Monoclinic MgHgZn2Se4 from first principles

The starting structure is that of ZnSe (P6_3mc), with 1/4 of the Zn replaced by Hg and 1/4 of the Zn replaced by Mg in one ordered arrangement.

The geometry is from HSE06 (our DFT code, 420 eV cutoff) under symmetry constraints. Values from r2SCAN (our DFT code) and the machine-learned potential SevenNet-l3i5 follow a separate relaxation.

Computing times, on virtual CPUs of a shared AMD EPYC server
Method | k-points | One run
HSE06 (our DFT code) | 4×3×4 | 64 s on 2 CPUs
r2SCAN (our DFT code) | 7×5×7 | 2.4 min on 1 CPU
OFR2 (VASP) | 7×5×7 | not given
r2SCAN+D4 (our DFT code) | 7×5×7 | 1.9 min on 2 CPUs
r2SCANh+SOC (our DFT code) | 4×3×4 | 3.2 min on 16 CPUs
SevenNet-l3i5 | n/a | under 1 s on 1 CPU
One run is the wall time to compute the 8-atom cell from scratch, at fixed geometry with those k-points, plus any analysis of its bands, orbitals and charges, which differs between methods. Semilocal runs correct the energies, forces and stresses of HSE06 (our DFT code) and r2SCANh+SOC (our DFT code) for a coarse k-mesh, and a single run's time leaves them out.

Spin-orbit coupling is left out of the properties listed below, though the crystal holds Hg. The HSE06 k-mesh is coarse, which can put its gap about 0.05 eV off.

Band gap (eV): HSE06 gives 1.70, r2SCAN gives 1.21
Formation energy (eV/atom): HSE06 gives −0.846, r2SCAN gives −0.825, SevenNet-l3i5 gives −0.690
Volume per atom (Å³): HSE06 gives 25.47, r2SCAN gives 25.21, SevenNet-l3i5 gives 26.25
Bulk modulus (GPa): HSE06 gives 54, r2SCAN gives 56, SevenNet-l3i5 gives 48
Harmonic-mean electron mass (m_e): r2SCAN gives 0.117
Harmonic-mean hole mass (m_e): r2SCAN gives 0.39

In HSE06 the gap is direct. PBEsol+D3(BJ) in the program VASP disagrees on the band gap, giving 0.64 eV. PBEsol in our DFT code disagrees on the band gap, giving 0.68 eV.

At 0 K, PBEsol in our DFT code finds no imaginary vibration at the zone centre.

{"space_group": "Cm (No. 8)", "abc_angstrom": [15.456, 4.154, 7.16], "angles": [90, 117.58, 90], "sites": [["Mg", "2a", 0.7502, 0, 0.0823], ["Zn", "2a", 0.0014, 0, 0.6663], ["Zn", "2a", 0.4981, 0, 0.1682], ["Se", "2a", 0.1818, 0, 0.8562], ["Se", "2a", 0.9401, 0, 0.2747], ["Se", "2a", 0.6778, 0, 0.3367], ["Se", "2a", 0.4467, 0, 0.7794], ["Hg", "2a", 0.2541, 0, 0.5863]]}